Relaxed structures: NaCl

In NaCl, a fraction x of the Cl atoms was replaced by I. Every composition used one cell of 12 atoms with 6 of these sites, and the atoms and the lattice relaxed.

NaCl (R-3m), relaxed in PBEsol (VASP):
{"group": "R-3m", "cell": {"a": 3.956, "c": 9.687}, "sites": [["Cl", "3b", 0, 0, 0.5], ["Na", "3a", 0, 0, 0]]}

NaI (R-3m), relaxed in PBEsol (VASP):
{"group": "R-3m", "cell": {"a": 4.521, "c": 11.07}, "sites": [["I", "3b", 0, 0, 0.5], ["Na", "3a", 0, 0, 0]]}
